Relaxed structures: PtNiGe2

Superlattices of PtNiGe2 and PdNiGe2 were built with (001) interfaces. Each has n planes of Pt and then n of Pd, and n was varied. Indices refer to the conventional cell of the ordered crystal (Pmc21). Each stands free: its atoms and lattice relaxed, so the two kinds of layer share one in-plane lattice. The two pure crystals are given unstrained, in the same structure.

PdPtNi2Ge4 (Pm), 1 + 1 superlattice, relaxed in PBE (VASP):
{"group": "Pm", "cell": {"a": 5.596, "b": 3.584, "c": 6.076, "beta": 90.11}, "sites": [["Ge", "1a", 0.3132, 0, 0.6839], ["Ge", "1a", 0.8174, 0, 0.3166], ["Ge", "1b", 0.1899, 0.5, 0.144], ["Ge", "1b", 0.6901, 0.5, 0.8566], ["Ni", "1a", 0.495, 0, 0.0528], ["Ni", "1a", 0.9937, 0, 0.9469], ["Pd", "1b", 0.5008, 0.5, 0.4331], ["Pt", "1b", 0, 0.5, 0.566]]}

PdPtNi2Ge4 (Pm), 2 + 2 superlattice, relaxed in PBE (VASP):
{"group": "Pm", "cell": {"a": 6.084, "b": 3.56, "c": 11.249, "beta": 90.0}, "sites": [["Ge", "1a", 0.3145, 0, 0.5928], ["Ge", "1a", 0.3157, 0, 0.0919], ["Ge", "1a", 0.6842, 0, 0.8415], ["Ge", "1a", 0.6863, 0, 0.343], ["Ge", "1b", 0.1441, 0.5, 0.4044], ["Ge", "1b", 0.1445, 0.5, 0.9054], ["Ge", "1b", 0.8548, 0.5, 0.1557], ["Ge", "1b", 0.8559, 0.5, 0.6544], ["Ni", "1a", 0.0533, 0, 0.7538], ["Ni", "1a", 0.0542, 0, 0.2519], ["Ni", "1a", 0.9456, 0, 0.0021], ["Ni", "1a", 0.9468, 0, 0.5037], ["Pd", "1b", 0.4339, 0.5, 0.2504], ["Pd", "1b", 0.5675, 0.5, 0.4989], ["Pt", "1b", 0.4329, 0.5, 0.7493], ["Pt", "1b", 0.5658, 0.5, 0.0009]]}

PdNiGe2 (Pmc21), relaxed in PBE (VASP):
{"group": "Pmc2_1", "cell": {"a": 3.542, "b": 6.11, "c": 5.603}, "sites": [["Ge", "2a", 0, 0.3134, 0.1842], ["Ge", "2b", 0.5, 0.1462, 0.8108], ["Ni", "2a", 0, 0.055, 0.5064], ["Pd", "2b", 0.5, 0.4344, 0.4985]]}
